Relaxed structures: Cs2SnCl6

In Cs2SnCl6, a fraction x of the Cl atoms was replaced by Br. Every composition used one cell of 9 atoms with 6 of these sites, and the atoms and the lattice relaxed.

Cs2SnCl6 (Fm-3m), relaxed in rSCAN (VASP):
{"group": "Fm-3m", "cell": {"a": 10.437}, "sites": [["Cl", "24e", 0, 0, 0.2345], ["Cs", "8c", 0.25, 0.25, 0.25], ["Sn", "4a", 0, 0, 0]]}

Cs2SnBrCl5 (I4mm), relaxed in LDA (CP2K):
{"group": "I4mm", "cell": {"a": 7.199, "c": 10.0}, "sites": [["Br", "2a", 0, 0, 0.2576], ["Cl", "2a", 0, 0, 0.7545], ["Cl", "8c", 0.2399, 0.2399, 0.9984], ["Cs", "4b", 0, 0.5, 0.2483], ["Sn", "2a", 0, 0, 0.9978]]}

Cs2SnBr3Cl3 (Fmm2), relaxed in rSCAN (VASP):
{"group": "Fmm2", "cell": {"a": 10.599, "b": 10.813, "c": 10.761}, "sites": [["Br", "4a", 0, 0, 0.7588], ["Br", "8d", 0.2461, 0, 0.0014], ["Cl", "4a", 0, 0, 0.2298], ["Cl", "8c", 0, 0.2276, 0.0022], ["Cs", "8b", 0.25, 0.25, 0.2511], ["Sn", "4a", 0, 0, 0.0019]]}

Cs2SnBr3Cl3 (Fmm2), relaxed in LDA (CP2K):
{"group": "Fmm2", "cell": {"a": 10.182, "b": 10.35, "c": 10.351}, "sites": [["Br", "4a", 0, 0, 0.2495], ["Br", "8d", 0.2445, 0, 0.4995], ["Cl", "4a", 0, 0, 0.7617], ["Cl", "8c", 0, 0.2367, 0.9976], ["Cs", "8b", 0.25, 0.25, 0.2486], ["Sn", "4a", 0, 0, 0.9975]]}

Cs2SnBr5Cl (I4mm), relaxed in LDA (CP2K):
{"group": "I4mm", "cell": {"a": 7.389, "c": 10.462}, "sites": [["Br", "2a", 0, 0, 0.7524], ["Br", "8c", 0.2498, 0.2498, 0.0015], ["Cl", "2a", 0, 0, 0.2365], ["Cs", "4b", 0, 0.5, 0.2512], ["Sn", "2a", 0, 0, 0.0027]]}

Cs2SnBr6 (Fm-3m), relaxed in rSCAN (VASP):
{"group": "Fm-3m", "cell": {"a": 10.964}, "sites": [["Br", "24e", 0, 0, 0.2393], ["Cs", "8c", 0.25, 0.25, 0.25], ["Sn", "4a", 0, 0, 0]]}
